Relaxed structures: CaF2

The amount of Ba in CaF2 was varied, by putting it in place of one Ca atom in cells of 48, 24 and 12 atoms. In each cell the atoms and the lattice relaxed.

CaF2 (Fm-3m), relaxed in TPSS (VASP):
{"group": "Fm-3m", "cell": {"a": 5.476}, "sites": [["Ca", "4a", 0, 0, 0], ["F", "8c", 0.25, 0.25, 0.25]]}

Ba substituting for Ca in CaF2 (Fm-3m), 6.25% Ba, relaxed in HSE06 (our DFT code):
{"group": "Im-3m", "cell": {"a": 11.036}, "sites": [["Ba", "2a", 0, 0, 0], ["Ca", "6b", 0, 0, 0.5], ["Ca", "24h", 0, 0.2534, 0.2534], ["F", "16f", 0.1345, 0.1345, 0.1345], ["F", "48k", 0.1232, 0.3756, 0.3756]]}

Ba substituting for Ca in CaF2 (Fm-3m), 6.25% Ba, relaxed in PBEsol (Quantum ESPRESSO):
{"group": "Im-3m", "cell": {"a": 10.941}, "sites": [["Ba", "2a", 0, 0, 0], ["Ca", "6b", 0, 0, 0.5], ["Ca", "24h", 0, 0.2535, 0.2535], ["F", "16f", 0.1351, 0.1351, 0.1351], ["F", "48k", 0.1232, 0.3757, 0.3757]]}

Ba substituting for Ca in CaF2 (Fm-3m), 6.25% Ba, relaxed in r2SCAN (our DFT code):
{"group": "Im-3m", "cell": {"a": 10.981}, "sites": [["Ba", "2a", 0, 0, 0], ["Ca", "6b", 0, 0, 0.5], ["Ca", "24h", 0, 0.2534, 0.2534], ["F", "16f", 0.135, 0.135, 0.135], ["F", "48k", 0.1233, 0.3757, 0.3757]]}

Ba substituting for Ca in CaF2 (Fm-3m), 12.5% Ba, relaxed in HSE06 (our DFT code):
{"group": "Fm-3m", "cell": {"a": 11.136}, "sites": [["Ba", "4a", 0, 0, 0], ["Ca", "4b", 0, 0, 0.5], ["Ca", "24d", 0, 0.25, 0.25], ["F", "32f", 0.1235, 0.1235, 0.3765], ["F", "32f", 0.1331, 0.1331, 0.1331]]}

Ba substituting for Ca in CaF2 (Fm-3m), 12.5% Ba, relaxed in PBEsol (Quantum ESPRESSO):
{"group": "Fm-3m", "cell": {"a": 11.044}, "sites": [["Ba", "4a", 0, 0, 0], ["Ca", "4b", 0, 0, 0.5], ["Ca", "24d", 0, 0.25, 0.25], ["F", "32f", 0.1234, 0.1234, 0.3766], ["F", "32f", 0.1336, 0.1336, 0.1336]]}

Ba substituting for Ca in CaF2 (Fm-3m), 12.5% Ba, relaxed in r2SCAN (our DFT code):
{"group": "Fm-3m", "cell": {"a": 11.083}, "sites": [["Ba", "4a", 0, 0, 0], ["Ca", "4b", 0, 0, 0.5], ["Ca", "24d", 0, 0.25, 0.25], ["F", "32f", 0.1234, 0.1234, 0.3766], ["F", "32f", 0.1335, 0.1335, 0.1335]]}

Ba substituting for Ca in CaF2 (Fm-3m), 25% Ba, relaxed in HSE06 (our DFT code):
{"group": "Pm-3m", "cell": {"a": 5.669}, "sites": [["Ba", "1a", 0, 0, 0], ["Ca", "3c", 0, 0.5, 0.5], ["F", "8g", 0.2624, 0.2624, 0.2624]]}

Ba substituting for Ca in CaF2 (Fm-3m), 25% Ba, relaxed in PBEsol (Quantum ESPRESSO):
{"group": "Pm-3m", "cell": {"a": 5.624}, "sites": [["Ba", "1a", 0, 0, 0], ["Ca", "3c", 0, 0.5, 0.5], ["F", "8g", 0.2633, 0.2633, 0.2633]]}

Ba substituting for Ca in CaF2 (Fm-3m), 25% Ba, relaxed in r2SCAN (our DFT code):
{"group": "Pm-3m", "cell": {"a": 5.644}, "sites": [["Ba", "1a", 0, 0, 0], ["Ca", "3c", 0, 0.5, 0.5], ["F", "8g", 0.2632, 0.2632, 0.2632]]}

Ba substituting for Ca in CaF2 (Fm-3m), 25% Ba, relaxed in TPSS (VASP):
{"group": "Pm-3m", "cell": {"a": 5.679}, "sites": [["Ba", "1a", 0, 0, 0], ["Ca", "3c", 0, 0.5, 0.5], ["F", "8g", 0.2624, 0.2624, 0.2624]]}
